Relaxed structures: ZnGa2Se4

In strained ZnGa2Se4, one Zn atom in 5 was replaced by Al, In or Sb. All runs used one cell of 35 atoms, in which the atoms and the lattice normal to the strained plane relaxed.

ZnGa2Se4 (I-4), under +3% of biaxial strain in the (001) plane, relaxed in PBE (VASP):
{"group": "I-4", "cell": {"a": 5.799, "c": 10.754}, "sites": [["Ga", "2a", 0, 0, 0], ["Ga", "2c", 0, 0.5, 0.25], ["Se", "8g", 0.2393, 0.7471, 0.8674], ["Zn", "2b", 0, 0, 0.5]]}

Al substituting for Zn in ZnGa2Se4 (I-4), under +3% of biaxial strain in the (001) plane, 1 in 5, relaxed in PBE (VASP):
{"group": "I-4", "cell": {"a": 12.966, "c": 10.823}, "sites": [["Al", "2b", 0, 0, 0.5], ["Ga", "2a", 0, 0, 0], ["Ga", "2d", 0, 0.5, 0.75], ["Ga", "8g", 0.0964, 0.7986, 0.2487], ["Ga", "8g", 0.101, 0.3026, 0.4963], ["Se", "8g", 0.0475, 0.1488, 0.6284], ["Se", "8g", 0.048, 0.6455, 0.3673], ["Se", "8g", 0.053, 0.6536, 0.8666], ["Se", "8g", 0.0552, 0.1465, 0.132], ["Se", "8g", 0.248, 0.7513, 0.6353], ["Zn", "8g", 0.0998, 0.2993, 0.9986]]}

In substituting for Zn in ZnGa2Se4 (I-4), under +3% of biaxial strain in the (001) plane, 1 in 5, spin-polarized, relaxed in PBE (VASP):
{"group": "I-4", "cell": {"a": 12.966, "c": 10.894}, "sites": [["Ga", "2a", 0, 0, 0], ["Ga", "2d", 0, 0.5, 0.75], ["Ga", "8g", 0.0999, 0.3061, 0.5016], ["Ga", "8g", 0.1012, 0.7969, 0.2464], ["In", "2b", 0, 0, 0.5], ["Se", "8g", 0.0481, 0.6468, 0.368], ["Se", "8g", 0.0485, 0.6542, 0.8675], ["Se", "8g", 0.049, 0.1649, 0.6438], ["Se", "8g", 0.0521, 0.1465, 0.1325], ["Se", "8g", 0.2433, 0.247, 0.3707], ["Zn", "8g", 0.1028, 0.2987, 0.0009]]}

Sb substituting for Zn in ZnGa2Se4 (I-4), under +3% of biaxial strain in the (001) plane, 1 in 5, spin-polarized, relaxed in PBE (VASP):
{"group": "I-4", "cell": {"a": 12.966, "c": 10.921}, "sites": [["Ga", "2a", 0, 0, 0], ["Ga", "2d", 0, 0.5, 0.75], ["Ga", "8g", 0.1014, 0.7977, 0.2484], ["Ga", "8g", 0.1014, 0.3127, 0.5007], ["Sb", "2b", 0, 0, 0.5], ["Se", "8g", 0.0436, 0.6556, 0.8679], ["Se", "8g", 0.0487, 0.6461, 0.3673], ["Se", "8g", 0.0511, 0.1742, 0.6425], ["Se", "8g", 0.0521, 0.145, 0.1346], ["Se", "8g", 0.2424, 0.2488, 0.3711], ["Zn", "8g", 0.1053, 0.2968, 0.0031]]}
